Sn2Pd3Ge (R-3m)

Sn2Pd3Ge was modelled from Ca2Pd3Ge (R-3m) by replacing Ca by Sn.

How was it computed?
Structure relaxed by PBE in a DFT program. Relaxed separately: the machine-learned potential SevenNet-0.

Computing times, on virtual CPUs of a shared Intel Xeon (Granite Rapids) server
Method | k-points | One run
PBE | 9×9×9 | 32 s on 1 CPU
SevenNet-0 | n/a | under 1 s on 1 CPU
One run is the wall time to compute the 6-atom cell from scratch, at fixed geometry with those k-points, plus any analysis of its bands, orbitals and charges, which differs between methods.

A machine-learned potential finds that this structure, once disturbed, distorts and gains at least 54 meV per atom. The density of states is a broadened average over interpolated bands, and can be 20% or more from the value at the Fermi level itself.

What does the calculation predict?
Property | PBE | SevenNet-0
Formation energy (eV/atom) | −0.318 | −0.363
Volume per atom (Å³) | 18.64 | 18.67
Density of states at E_F (states/eV per atom) | 0.41 | n/a

It has no band gap in PBE.

What is known of its stability?
At 0 K, SevenNet-0 finds it unstable, with imaginary vibration at the zone centre (down to 56i cm⁻¹).

Where are the atoms?
The crystal is trigonal (R-3m). Its primitive cell in JSON:
{"lattice_angstrom": [[2.8581, 1.6501, 3.9532], [-2.8581, 1.6501, 3.9532], [0.0, -3.3003, 3.9532]], "species": ["Sn", "Sn", "Ge", "Pd", "Pd", "Pd"], "fractional": [[0.8713, 0.8713, 0.8713], [0.1287, 0.1287, 0.1287], [0.5, 0.5, 0.5], [0.5, 0.5, 0.0], [0.0, 0.5, 0.5], [0.5, 0.0, 0.5]]}